Computed properties of Cr3VAl4 (P4/mmm)

This crystal was built from Mn3FeAl4 (P4/mmm) by replacing Mn by Cr, then replacing Fe by V. Under r2SCAN, the cell relaxed in another spin state than its last run found. The relaxed state has a net moment of 10.4 μB per cell, against 11.1, and lies 0.009 eV per cell lower. The last r2SCAN run on this cell left a force of 0.12 eV/Å and a stress of 1.5 GPa, so it isn't at rest in the electronic state that this run found.

We optimised the atoms and lattice with plane-wave r2SCAN in VASP, keeping the symmetry. We then ran PBEsol+SOC (VASP) on the result. For comparison we relaxed it with PBEsol (VASP) and the machine-learned potential PET-OMat-S.

Computing times, on virtual CPUs of a shared Intel Xeon server
Method | k-points | One run
r2SCAN (VASP) | 13×13×3 | not given
PBEsol (VASP) | 13×13×3 | not given
PBEsol+SOC (VASP) | 13×13×3 | not given
PET-OMat-S | n/a | under 1 s on 1 CPU
PBEsol+DMFT (w2dynamics) | 14×14×4 | 13 min on 8 CPUs
One run is the wall time to compute the 8-atom cell from scratch, at fixed geometry with those k-points, plus any analysis of its bands, orbitals and charges, which differs between methods. DMFT's k-points and times are for primitive cells, which can have fewer atoms, and one run covers its bands and all the iterations of its loop.

r2SCAN tends to overstate a metal's moments. Optical values are for the mean permittivity over polarisations, from direct transitions, broadened by 0.1 eV or more, and lack excitons, local fields and phonons. They have a k-mesh of their own (20×20×4), which can leave them a few per cent off. Free electrons have Gaussian fillings of 0.2 eV here, and an assumed damping of 0.1 eV. In tests on known metals, the reflectance of orange or red light was typically 5 points off, but up to 30 in coloured ones such as copper and gold. In tests on known crystals, the index and extinction at 193 nm were typically 0.1 off, and at times 0.6. The spins were started parallel, and another order may lie lower.

The crystal is tetragonal (P4/mmm). Its primitive cell in fractional coordinates:
a, b, c = 3.009, 3.009, 12.523 Å; α, β, γ = 90°, 90°, 90°
Al 0.5 0.5 0.1221
Al 0.5 0.5 0.8779
Al 0.5 0.5 0.3667
Al 0.5 0.5 0.6333
Cr 0 0 0
Cr 0 0 0.2446
Cr 0 0 0.7554
V 0 0 0.5

At 0 K, PET-OMat-S finds it unstable, with imaginary vibration in a supercell of 32 atoms (down to 43i cm⁻¹).

Property | Method and value
Formation energy (eV/atom) | r2SCAN gives −0.142, PBEsol gives 0.021, PET-OMat-S gives −0.034
Spin moment per atom (μB) | r2SCAN gives 1.38, PBEsol gives 1.04, PBEsol+SOC gives 1.09
Volume per atom (Å³) | r2SCAN gives 14.17, PBEsol gives 13.63, PET-OMat-S gives 14.05
Reflectance at 589 nm (%) | r2SCAN gives 50.9, PBEsol gives 52.1
Refractive index at 589 nm | r2SCAN gives 3.71, PBEsol gives 3.11
Extinction coefficient at 193 nm | r2SCAN gives 2.01, PBEsol gives 2.16
Bulk modulus (GPa) | PET-OMat-S gives 110

It has no band gap in r2SCAN, and the states at the Fermi level are mainly V d and Cr d. Dynamical mean-field theory (PBEsol+DMFT in w2dynamics; U = 4.5 eV and J = 0.7 eV on Cr d; U = 4.9 eV and J = 0.64 eV on V d) describes the paramagnet at 600 K. Such results depend on U and J. The paramagnet is a bad metal, in which d electrons of Cr scatter too strongly to form quasiparticles, so it has no mass enhancement. It has unscreened d moments of up to 2.8 μB.